Relaxed structures: Ge3Sn3N8

In Ge3Sn3N8 at 10 GPa, every Ge atom was replaced by C or Hf. Each began in the structure of Ge3Sn3N8, and the atoms and the lattice relaxed at 10 GPa within its symmetry.

C3Sn3N8 (P-6), at 10 GPa, relaxed in PBE (VASP):
{"group": "P-6", "cell": {"a": 7.474, "c": 2.902}, "sites": [["C", "3k", 0.173, 0.4509, 0.5], ["N", "1d", "1/3", "2/3", 0.5], ["N", "1e", "2/3", "1/3", 0], ["N", "3j", 0.0433, 0.4223, 0], ["N", "3k", 0.0792, 0.7989, 0.5], ["Sn", "3j", 0.3687, 0.2444, 0]]}

Hf3Sn3N8 (P-6), at 10 GPa, relaxed in PBE (VASP):
{"group": "P-6", "cell": {"a": 8.506, "c": 3.443}, "sites": [["Hf", "3k", 0.1314, 0.4149, 0.5], ["N", "1d", "1/3", "2/3", 0.5], ["N", "1e", "2/3", "1/3", 0], ["N", "3j", 0.004, 0.2917, 0], ["N", "3k", 0.0144, 0.6363, 0.5], ["Sn", "3j", 0.4064, 0.2718, 0]]}
